Relaxed structures: ZnSiN2

Hydrostatic pressure was applied to ZnSiN2. The atoms and the lattice relaxed at each pressure.

ZnSiN2 (P-6m2), unstable to distortion according to a learned potential, relaxed in r2SCAN+rVV10 (VASP):
{"group": "P-6m2", "cell": {"a": 3.154, "c": 5.441}, "sites": [["N", "1c", "1/3", "2/3", 0], ["N", "1f", "2/3", "1/3", 0.5], ["Si", "1a", 0, 0, 0], ["Zn", "1d", "1/3", "2/3", 0.5]]}

ZnSiN2 (P-6m2), unstable to distortion according to a learned potential, relaxed in LDA (CP2K):
{"group": "P-6m2", "cell": {"a": 3.139, "c": 5.342}, "sites": [["N", "1c", "1/3", "2/3", 0], ["N", "1f", "2/3", "1/3", 0.5], ["Si", "1a", 0, 0, 0], ["Zn", "1d", "1/3", "2/3", 0.5]]}

ZnSiN2 (P-6m2), at 1.5 GPa, relaxed in r2SCAN+rVV10 (VASP):
{"group": "P-6m2", "cell": {"a": 3.149, "c": 5.353}, "sites": [["N", "1c", "1/3", "2/3", 0], ["N", "1f", "2/3", "1/3", 0.5], ["Si", "1a", 0, 0, 0], ["Zn", "1d", "1/3", "2/3", 0.5]]}

ZnSiN2 (P-6m2), at 1.5 GPa, relaxed in rev-vdW-DF2 (VASP):
{"group": "P-6m2", "cell": {"a": 3.172, "c": 5.405}, "sites": [["N", "1c", "1/3", "2/3", 0], ["N", "1f", "2/3", "1/3", 0.5], ["Si", "1a", 0, 0, 0], ["Zn", "1d", "1/3", "2/3", 0.5]]}

ZnSiN2 (P-6m2), at 1.5 GPa, relaxed in LDA (CP2K):
{"group": "P-6m2", "cell": {"a": 3.135, "c": 5.256}, "sites": [["N", "1c", "1/3", "2/3", 0], ["N", "1f", "2/3", "1/3", 0.5], ["Si", "1a", 0, 0, 0], ["Zn", "1d", "1/3", "2/3", 0.5]]}

ZnSiN2 (P-6m2), at 3 GPa, relaxed in r2SCAN+rVV10 (VASP):
{"group": "P-6m2", "cell": {"a": 3.144, "c": 5.273}, "sites": [["N", "1c", "1/3", "2/3", 0], ["N", "1f", "2/3", "1/3", 0.5], ["Si", "1a", 0, 0, 0], ["Zn", "1d", "1/3", "2/3", 0.5]]}

ZnSiN2 (P-6m2), at 3 GPa, relaxed in rev-vdW-DF2 (VASP):
{"group": "P-6m2", "cell": {"a": 3.167, "c": 5.31}, "sites": [["N", "1c", "1/3", "2/3", 0], ["N", "1f", "2/3", "1/3", 0.5], ["Si", "1a", 0, 0, 0], ["Zn", "1d", "1/3", "2/3", 0.5]]}

ZnSiN2 (P-6m2), at 3 GPa, relaxed in LDA (CP2K):
{"group": "P-6m2", "cell": {"a": 3.13, "c": 5.182}, "sites": [["N", "1c", "1/3", "2/3", 0], ["N", "1f", "2/3", "1/3", 0.5], ["Si", "1a", 0, 0, 0], ["Zn", "1d", "1/3", "2/3", 0.5]]}

ZnSiN2 (P-6m2), at 6 GPa, relaxed in r2SCAN+rVV10 (VASP):
{"group": "P-6m2", "cell": {"a": 3.136, "c": 5.146}, "sites": [["N", "1c", "1/3", "2/3", 0], ["N", "1f", "2/3", "1/3", 0.5], ["Si", "1a", 0, 0, 0], ["Zn", "1d", "1/3", "2/3", 0.5]]}

ZnSiN2 (P-6m2), at 6 GPa, relaxed in rev-vdW-DF2 (VASP):
{"group": "P-6m2", "cell": {"a": 3.157, "c": 5.165}, "sites": [["N", "1c", "1/3", "2/3", 0], ["N", "1f", "2/3", "1/3", 0.5], ["Si", "1a", 0, 0, 0], ["Zn", "1d", "1/3", "2/3", 0.5]]}

ZnSiN2 (P-6m2), at 6 GPa, relaxed in LDA (CP2K):
{"group": "P-6m2", "cell": {"a": 3.122, "c": 5.06}, "sites": [["N", "1c", "1/3", "2/3", 0], ["N", "1f", "2/3", "1/3", 0.5], ["Si", "1a", 0, 0, 0], ["Zn", "1d", "1/3", "2/3", 0.5]]}
